Relaxed structures: BaIr

Films of BaIr were cut with (10-10) or (11-20) faces. Each has the bulk's composition, and bare surfaces. The in-plane lattice was held at the bulk's, and all atoms relaxed.

BaIr (P63/mmc), relaxed in r2SCAN:
{"group": "P6_3/mmc", "cell": {"a": 4.39, "c": 18.109}, "sites": [["Ba", "4f", "1/3", "2/3", 0.6336], ["Ir", "2b", 0, 0, 0.25], ["Ir", "2c", "1/3", "2/3", 0.25]]}

BaIr (P63/mmc), relaxed in PBEsol:
{"group": "P6_3/mmc", "cell": {"a": 4.365, "c": 17.475}, "sites": [["Ba", "4f", "1/3", "2/3", 0.6325], ["Ir", "2b", 0, 0, 0.25], ["Ir", "2c", "1/3", "2/3", 0.25]]}

The (10-10) surface of BaIr (P63/mmc), 11.3 Å film, relaxed in r2SCAN (doubtful: the cells may differ in a second way, such as a distortion that only some of them made, so their differences needn't come from the stated change):
24
Lattice="4.3897 0 0 0 18.1092 0 0 0 23.0813" pbc="T T F"
Ir 0 4.527 5.983
Ir 2.195 4.527 6.947
Ba 0 11.565 7.424
Ba 0 15.599 7.424
Ba 0 2.344 8.014
Ba 0 6.711 8.014
Ir 2.195 13.582 8.74
Ir 2.195 4.527 9.418
Ir 0 13.582 9.821
Ir 0 4.527 10.635
Ba 2.195 11.436 11.206
Ba 2.195 15.728 11.206
Ba 2.195 2.381 11.876
Ba 2.195 6.673 11.876
Ir 0 13.582 12.446
Ir 0 4.527 13.26
Ir 2.195 13.582 13.663
Ir 2.195 4.527 14.341
Ba 0 11.398 15.067
Ba 0 15.765 15.067
Ba 0 2.51 15.657
Ba 0 6.544 15.657
Ir 2.195 13.582 16.134
Ir 0 13.582 17.098

The (10-10) surface of BaIr (P63/mmc), 11.3 Å film, relaxed in PBEsol (doubtful: the cells may differ in a second way, such as a distortion that only some of them made, so their differences needn't come from the stated change):
24
Lattice="4.3652 0 0 0 17.478 0 0 0 23.0813" pbc="T T F"
Ir 0 4.369 6.264
Ir 2.183 4.369 7.225
Ba 0 11.188 7.17
Ba 0 15.029 7.17
Ba 0 2.236 8.311
Ba 0 6.503 8.311
Ir 2.183 13.108 8.38
Ir 0 13.108 9.639
Ir 2.183 4.369 9.687
Ir 0 4.369 10.921
Ba 2.183 11.04 10.894
Ba 2.183 15.177 10.894
Ba 2.183 2.301 12.187
Ba 2.183 6.438 12.187
Ir 0 13.108 12.161
Ir 0 4.369 13.442
Ir 2.183 13.108 13.394
Ir 2.183 4.369 14.701
Ba 0 10.975 14.77
Ba 0 15.242 14.77
Ba 0 2.449 15.912
Ba 0 6.29 15.912
Ir 2.183 13.108 15.856
Ir 0 13.108 16.817

The (11-20) surface of BaIr (P63/mmc), 10.9 Å film, relaxed in r2SCAN:
40
Lattice="18.1092 0 0 0 7.6031 0 0 0 21.7307" pbc="T T F"
Ba 2.599 1.629 6.3
Ba 6.455 1.629 6.3
Ba 11.654 5.974 6.3
Ba 15.51 5.974 6.3
Ir 13.582 0.93 6.72
Ir 13.582 3.397 6.723
Ir 4.527 4.206 6.723
Ir 4.527 6.673 6.72
Ba 11.413 2.16 8.546
Ba 15.751 2.16 8.546
Ba 2.358 5.443 8.546
Ba 6.696 5.443 8.546
Ir 4.527 0.433 8.75
Ir 13.582 7.17 8.75
Ir 4.527 2.846 8.754
Ir 13.582 4.758 8.754
Ir 13.582 0.933 10.865
Ba 2.32 1.64 10.865
Ba 6.734 1.64 10.865
Ir 13.582 3.388 10.865
Ir 4.527 4.215 10.865
Ba 11.375 5.963 10.865
Ba 15.789 5.963 10.865
Ir 4.527 6.67 10.865
Ir 4.527 0.433 12.981
Ir 4.527 2.846 12.977
Ir 13.582 4.758 12.977
Ir 13.582 7.17 12.981
Ba 11.413 2.16 13.184
Ba 15.751 2.16 13.184
Ba 2.358 5.443 13.184
Ba 6.696 5.443 13.184
Ir 13.582 0.93 15.01
Ir 13.582 3.397 15.008
Ir 4.527 4.206 15.008
Ir 4.527 6.673 15.01
Ba 2.599 1.629 15.43
Ba 6.455 1.629 15.43
Ba 11.654 5.974 15.43
Ba 15.51 5.974 15.43

The (11-20) surface of BaIr (P63/mmc), 10.9 Å film, relaxed in PBEsol:
40
Lattice="17.478 0 0 0 7.5607 0 0 0 21.7307" pbc="T T F"
Ba 2.478 1.63 6.362
Ba 6.261 1.63 6.362
Ba 11.217 5.931 6.362
Ba 15 5.931 6.362
Ir 13.108 0.908 6.708
Ir 13.108 3.375 6.709
Ir 4.369 4.186 6.709
Ir 4.369 6.653 6.708
Ba 11.011 2.14 8.562
Ba 15.206 2.14 8.562
Ba 2.272 5.421 8.562
Ba 6.467 5.421 8.562
Ir 4.369 0.434 8.755
Ir 4.369 2.846 8.756
Ir 13.108 4.715 8.756
Ir 13.108 7.127 8.755
Ir 13.108 0.908 10.865
Ba 2.225 1.639 10.865
Ba 6.514 1.639 10.865
Ir 13.108 3.372 10.865
Ir 4.369 4.189 10.865
Ba 10.964 5.922 10.865
Ba 15.253 5.922 10.865
Ir 4.369 6.652 10.865
Ir 4.369 0.434 12.975
Ir 4.369 2.846 12.974
Ir 13.108 4.715 12.974
Ir 13.108 7.127 12.975
Ba 11.011 2.14 13.168
Ba 15.206 2.14 13.168
Ba 2.272 5.421 13.168
Ba 6.467 5.421 13.168
Ir 13.108 0.908 15.023
Ir 13.108 3.375 15.022
Ir 4.369 4.186 15.022
Ir 4.369 6.653 15.023
Ba 2.478 1.63 15.369
Ba 6.261 1.63 15.369
Ba 11.217 5.931 15.369
Ba 15 5.931 15.369
